Relaxed structures: BiOI

A uniaxial stress strained a sheet of BiOI along a shortest lattice vector. Positive strain is tensile. The atoms and the rest of the lattice relaxed, so that the only stress is the imposed one.

A sheet of BiOI, relaxed in LDA (ABINIT):
6
Lattice="3.9424 0 0 0 3.9424 0 0 0 19.1491" pbc="T T F"
I 1.971 0 6.547
Bi 0 1.971 8.351
O 0 0 9.575
O 1.971 1.971 9.575
Bi 1.971 0 10.798
I 0 1.971 12.602

A sheet of BiOI, +1% uniaxial strain along a shortest lattice vector, relaxed in LDA (ABINIT):
6
Lattice="3.9818 0 0 0 3.9289 0 0 0 19.1491" pbc="T T F"
I 1.991 0 6.559
Bi 0 1.964 8.356
O 0 0 9.584
O 1.991 1.964 9.565
Bi 1.991 0 10.793
I 0 1.964 12.59

A sheet of BiOI, +2% uniaxial strain along a shortest lattice vector, relaxed in LDA (ABINIT):
6
Lattice="4.0212 0 0 0 3.9153 0 0 0 19.1491" pbc="T T F"
I 2.011 0 6.571
Bi 0 1.958 8.361
O 0 0 9.593
O 2.011 1.958 9.556
Bi 2.011 0 10.788
I 0 1.958 12.578

A sheet of BiOI, +3% uniaxial strain along a shortest lattice vector, relaxed in LDA (ABINIT):
6
Lattice="4.0607 0 0 0 3.9025 0 0 0 19.1491" pbc="T T F"
I 2.03 0 6.583
Bi 0 1.951 8.366
O 2.03 1.951 9.547
O 0 0 9.602
Bi 2.03 0 10.783
I 0 1.951 12.566

A sheet of BiOI, +3% uniaxial strain along a shortest lattice vector, other dimensions held, relaxed in LDA (ABINIT):
6
Lattice="4.0607 0 0 0 3.9424 0 0 0 19.1491" pbc="T T F"
I 2.03 0 6.602
Bi 0 1.971 8.375
O 0 0 9.594
O 2.03 1.971 9.555
Bi 2.03 0 10.774
I 0 1.971 12.547
